Relaxed structures: Ga2SiTe

In Ga2SiTe, every Te atom was replaced by S or Se. Each began in the structure of Ga2SiTe, and the atoms and the lattice relaxed within its symmetry.

Ga2SiTe (I-42d), relaxed in LDA (VASP):
{"group": "I-42d", "cell": {"a": 5.832, "c": 11.694}, "sites": [["Ga", "8d", 0.2016, 0.75, 0.125], ["Si", "4a", 0, 0, 0], ["Te", "4b", 0, 0, 0.5]]}

Ga2SiTe (I-42d), relaxed in TM (VASP):
{"group": "I-42d", "cell": {"a": 5.865, "c": 11.743}, "sites": [["Ga", "8d", 0.1977, 0.75, 0.125], ["Si", "4a", 0, 0, 0], ["Te", "4b", 0, 0, 0.5]]}

Ga2SiS (I-42d), relaxed in PBEsol (GPAW):
{"group": "I-42d", "cell": {"a": 5.555, "c": 11.27}, "sites": [["Ga", "8d", 0.2415, 0.75, 0.125], ["S", "4b", 0, 0, 0.5], ["Si", "4a", 0, 0, 0]]}

Ga2SiS (I-42d), relaxed in TM (VASP):
{"group": "I-42d", "cell": {"a": 5.509, "c": 11.226}, "sites": [["Ga", "8d", 0.241, 0.75, 0.125], ["S", "4b", 0, 0, 0.5], ["Si", "4a", 0, 0, 0]]}

Ga2SiSe (I-42d), relaxed in LDA (VASP):
{"group": "I-42d", "cell": {"a": 5.615, "c": 11.346}, "sites": [["Ga", "8d", 0.2254, 0.75, 0.125], ["Se", "4b", 0, 0, 0.5], ["Si", "4a", 0, 0, 0]]}

Ga2SiSe (I-42d), held on the lattice of Ga2SiTe, relaxed in r2SCAN (our DFT code):
{"group": "I-42d", "cell": {"a": 5.908, "c": 11.828}, "sites": [["Ga", "8d", 0.2198, 0.75, 0.125], ["Se", "4b", 0, 0, 0.5], ["Si", "4a", 0, 0, 0]]}

Ga2SiSe (I-42d), held on the lattice of Ga2SiTe, relaxed in PBEsol (GPAW):
{"group": "I-42d", "cell": {"a": 5.905, "c": 11.846}, "sites": [["Ga", "8d", 0.2234, 0.75, 0.125], ["Se", "4b", 0, 0, 0.5], ["Si", "4a", 0, 0, 0]]}

Ga2SiSe (I-42d), held on the lattice of Ga2SiTe, relaxed in TM (VASP):
{"group": "I-42d", "cell": {"a": 5.867, "c": 11.723}, "sites": [["Ga", "8d", 0.22, 0.75, 0.125], ["Se", "4b", 0, 0, 0.5], ["Si", "4a", 0, 0, 0]]}
